Trigonal NaMnVF6 from first principles

This crystal was built from KMnVF6 (P312) by replacing K by Na.

Method
r2SCAN: meta-GGA DFT (VASP), gave the structure
HSE06: hybrid DFT (VASP), at the r2SCAN geometry
PBEsol: plane-wave DFT (GPAW), relaxed for itself
MACE-MPA-0: machine-learned potential, relaxed for itself

Computing times, on virtual CPUs of a shared Intel Xeon server
Method | k-points | One run
r2SCAN (VASP) | 5×5×5 | not given
r2SCAN (GPAW) | 5×5×5 | 4.2 min on 8 CPUs
PBEsol (GPAW) | 5×5×5 | 2.5 min on 2 CPUs
HSE06 (VASP) | 3×3×3 | not given
MACE-MPA-0 | n/a | under 1 s on 1 CPU
One run is the wall time to compute the 9-atom cell from scratch, at fixed geometry with those k-points, plus any analysis of its bands, orbitals and charges, which differs between methods.

The formation energy's elemental references include antiferromagnetic fcc Mn. Bulk NaMnVF6 was computed with parallel spins. At its relaxed geometry under PBEsol, one antiparallel start ends within 15 meV per magnetic atom, so the true order is left open.

Structure
Trigonal, P312 (No. 149), with a = 5.398 Å, c = 4.677 Å
F 6l (0.6554, 0.0228, 0.276)
Na 1a (0, 0, 0)
V 1f (2/3, 1/3, 1/2)
Mn 1d (1/3, 2/3, 1/2)

Na has 6 F at 2.32 Å; Mn has 6 F at 2.12 Å; V has 6 F at 1.95 Å.

Properties
Property | r2SCAN | HSE06 | PBEsol | MACE-MPA-0
Band gap (eV) | 1.02 | 3.50 | 0.03 | n/a
Formation energy (eV/atom) | −3.111 | n/a | −2.578 | n/a
Spin moment per atom (μB) | 0.78 | 0.78 | 0.78 | n/a
Volume per atom (Å³) | 13.11 | n/a | 13.44 | 14.73
Bulk modulus (GPa) | n/a | n/a | n/a | 39

In r2SCAN the valence edge is mainly V d and Mn d; the conduction edge is mainly V d. PBEsol+DMFT in the program w2dynamics has no result, as it moved more charge than its fixed density allows.

Stability
At 0 K, MACE-MPA-0 finds no imaginary vibration in a supercell of 72 atoms.